Crystal record: Cu2HgGeSe2Te2 (C2)

The starting structure is a calculated one from the Open Quantum Materials Database.

How was it computed?
Structure relaxed by r2SCAN in the program VASP. Relaxed separately: PBEsol (VASP) and the machine-learned potential MACE-MPA-0.

Computing times, on virtual CPUs of a shared Intel Xeon server
Method | k-points | One run
r2SCAN (VASP) | 7×7×7 | not given
r2SCAN (GPAW) | 7×7×7 | 6.9 min on 8 CPUs
PBEsol (VASP) | 7×7×7 | not given
MS-PBEl (VASP) | 7×7×7 | not given
HSE06 (VASP) | 6×6×6 | not given
MACE-MPA-0 | n/a | under 1 s on 1 CPU
One run is the wall time to compute the 8-atom cell from scratch, at fixed geometry with those k-points, plus any analysis of its bands, orbitals and charges, which differs between methods. HSE06 (VASP) takes its exact exchange from every second k-point along each axis.

The density of states is a broadened average over interpolated bands, and can be 20% or more from the value at the Fermi level itself.

Where are the atoms?
The crystal is monoclinic (C2). Its primitive cell in fractional coordinates:
a, b, c = 7.119, 7.119, 5.985 Å; α, β, γ = 114.04°, 114.04°, 49.82°
Cu 0.2545 0.2452 0.2765
Cu 0.7548 0.7455 0.7235
Ge 0.9743 0.0257 0.5
Se 0.8972 0.3706 0.3987
Se 0.6294 0.1028 0.6013
Te 0.3688 0.9139 0.8697
Te 0.0861 0.6312 0.1303
Hg 0.5018 0.4982 0

What is known of its stability?
At 0 K, MACE-MPA-0 finds no imaginary vibration in a supercell of 64 atoms.

What does the calculation predict?
Method | Formation energy (eV/atom) | Volume per atom (Å³) | Bulk modulus (GPa) | Density of states at E_F (states/eV per atom)
r2SCAN | −0.218 | 25.88 | n/a | 0.03
PBEsol | −0.153 | 25.32 | n/a | 0.07
MACE-MPA-0 | −0.200 | 26.96 | 45 | n/a

It has no band gap in r2SCAN, and the states at the Fermi level are mainly Cu d and Te p.